Relaxed structures: MgSiO3

Films of MgSiO3 with (100) faces were cut to different thicknesses. Each has the bulk's composition, and bare surfaces. Indices refer to the conventional cell of the ordered crystal (C2/m). The in-plane lattice was held at the bulk's, and all atoms relaxed.

MgSiO3 (C2/m), relaxed in PBE (Quantum ESPRESSO):
{"group": "C2/m", "cell": {"a": 12.805, "b": 2.92, "c": 5.638, "beta": 100.0}, "sites": [["Mg", "4i", 0.1603, 0.5, 0.316], ["O", "4i", 0.0229, 0.5, 0.7476], ["O", "4i", 0.1488, 0, 0.0721], ["O", "4i", 0.1691, 0, 0.5863], ["Si", "4i", 0.0939, 0, 0.7939]]}

The (100) surface of MgSiO3 (C2/m), 6.3 Å film, relaxed in PBE (Quantum ESPRESSO):
10
Lattice="2.9205 0 0 0 5.6387 0 0 0 18.7169" pbc="T T F"
O 1.46 1.598 6.433
Si 0 1.436 7.259
O 0 5.583 7.925
O 0 2.735 8.313
Mg 1.46 4.286 8.347
Mg 0 2.472 10.37
O 1.46 4.023 10.404
O 1.46 1.175 10.792
Si 1.46 5.322 11.458
O 0 5.16 12.284

The (100) surface of MgSiO3 (C2/m), 12.6 Å film, relaxed in PBE (Quantum ESPRESSO):
20
Lattice="2.9205 0 0 0 5.6387 0 0 0 24.9986" pbc="T T F"
O 1.46 1.621 6.434
Si 0 1.447 7.26
O 0 5.577 7.889
O 0 2.746 8.313
Mg 1.46 4.271 8.282
Mg 0 2.524 10.419
O 1.46 4.056 10.374
O 1.46 1.18 10.61
Si 1.46 5.387 11.335
O 0 5.289 12.225
O 0 2.589 12.773
Si 1.46 2.49 13.664
O 1.46 1.059 14.389
O 1.46 3.821 14.625
Mg 0 5.354 14.58
Mg 1.46 3.607 16.716
O 0 5.131 16.685
O 0 2.3 17.11
Si 0 0.792 17.738
O 1.46 0.617 18.564

The (100) surface of MgSiO3 (C2/m), 18.8 Å film, relaxed in PBE (Quantum ESPRESSO):
30
Lattice="2.9205 0 0 0 5.6387 0 0 0 31.2803" pbc="T T F"
O 1.46 1.622 6.427
Si 0 1.448 7.253
O 0 5.578 7.881
O 0 2.748 8.305
Mg 1.46 4.271 8.271
Mg 0 2.531 10.414
O 1.46 4.061 10.362
O 1.46 1.186 10.598
Si 1.46 5.394 11.32
O 0 5.293 12.21
O 0 2.596 12.772
Si 1.46 2.495 13.667
O 1.46 1.049 14.364
Mg 0 5.34 14.516
O 1.46 3.833 14.618
O 0 5.164 16.662
Mg 1.46 3.657 16.765
O 0 2.308 16.916
Si 0 0.863 17.613
O 1.46 0.762 18.508
O 1.46 3.703 19.07
Si 0 3.603 19.961
O 0 2.171 20.683
Mg 1.46 0.827 20.866
O 0 4.935 20.918
O 1.46 0.61 22.975
Mg 0 4.726 23.009
O 1.46 3.419 23.399
Si 1.46 1.91 24.027
O 0 1.736 24.853
